Computed properties of CaLa2ZrO6 (P21/c)

CaLa2ZrO6 was derived from CaLa2TiO6 (P21/c; itself made from MgLa2TiO6 by substitution) by replacing Ti by Zr.

How was it computed?
PBEsol: plane-wave DFT (VASP), gave the structure
MACE-MPA-0: machine-learned potential, relaxed for itself

Computing times, on virtual CPUs of a shared server
Method | k-points | One run
PBEsol (VASP) | 7×6×4 | 5.6 min on 16 CPUs
MACE-MPA-0 | n/a | under 1 s on 1 CPU
One run is the wall time to compute the 20-atom cell from scratch, at fixed geometry with those k-points, plus any analysis of its bands, orbitals and charges, which differs between methods.

What does the calculation predict?
Band gap (eV): PBEsol gives 4.24
Formation energy (eV/atom): PBEsol gives −3.481, MACE-MPA-0 gives −3.517
Volume per atom (Å³): PBEsol gives 14.33, MACE-MPA-0 gives 14.90
Bulk modulus (GPa): MACE-MPA-0 gives 127

In PBEsol the gap is indirect; the valence edge is mainly O p; the conduction edge is mainly La f and Zr d.

What is known of its stability?
At 0 K, MACE-MPA-0 finds no imaginary vibration in a supercell of 80 atoms.

Where are the atoms?
data_CaLa2ZrO6
_symmetry_space_group_name_H-M 'P21/c'
_symmetry_Int_Tables_number 14
_cell_length_a 5.758
_cell_length_b 5.982
_cell_length_c 10.096
_cell_angle_alpha 90
_cell_angle_beta 124.53
_cell_angle_gamma 90
loop_
_atom_site_label
_atom_site_fract_x
_atom_site_fract_y
_atom_site_fract_z
O1 0.3902 0.4426 0.2647
O2 0.756 0.2884 0.0738
O3 0.147 0.3156 0.4401
Ca1 0 0 0.5
Zr1 0.5 0 0
La1 0.2294 0.0528 0.2464

Ca has 6 O at 2.29 to 2.35 Å; La has 8 O at 2.35 to 3.11 Å; Zr has 6 O at 2.08 to 2.11 Å.